Computed properties of BaSrAg4Pd2 (Amm2)

This crystal was modelled from BaMg2Pd (Cmcm) by replacing Mg by Ag, then making a 1 + 1 superlattice of Ba and Sr (001) planes (on the ordered crystal's own axes).

Method
The geometry is from r2SCAN (VASP, 520 eV cutoff) under symmetry constraints. Values from PBEsol (VASP) and the machine-learned potential PET-OMAD-S follow a separate relaxation.

Computing times, on virtual CPUs of a shared AMD EPYC server
Method | k-points | One run
r2SCAN (VASP) | 9×9×5 | not given
r2SCAN (GPAW) | 9×9×5 | 7.9 min on 8 CPUs
PBEsol (VASP) | 9×9×5 | not given
PET-OMAD-S | n/a | under 1 s on 1 CPU
One run is the wall time to compute the 8-atom cell from scratch, at fixed geometry with those k-points, plus any analysis of its bands, orbitals and charges, which differs between methods.

The density of states is a broadened average over interpolated bands, and can be 20% or more from the value at the Fermi level itself.

Structure
data_BaSrAg4Pd2
_symmetry_space_group_name_H-M 'Amm2'
_symmetry_Int_Tables_number 38
_cell_length_a 7.748
_cell_length_b 4.539
_cell_length_c 10.608
_cell_angle_alpha 90
_cell_angle_beta 90
_cell_angle_gamma 90
loop_
_atom_site_label
_atom_site_fract_x
_atom_site_fract_y
_atom_site_fract_z
Ag1 0.1864 0 0.3471
Ag2 0.3064 0 0.6517
Pd1 0 0 0.7815
Pd2 0.5 0 0.2186
Sr1 0 0 0.0669
Ba1 0.5 0 0.9354

Properties
Property | r2SCAN | PBEsol | PET-OMAD-S
Formation energy (eV/atom) | −0.313 | −0.267 | −0.248
Volume per atom (Å³) | 23.32 | 22.31 | 22.37
Density of states within 0.4 eV of E_F (states/eV per atom) | 0.35 | 0.37 | n/a

It has no band gap in r2SCAN.

Stability
At 0 K, PET-OMAD-S finds almost no stiffness against one strain.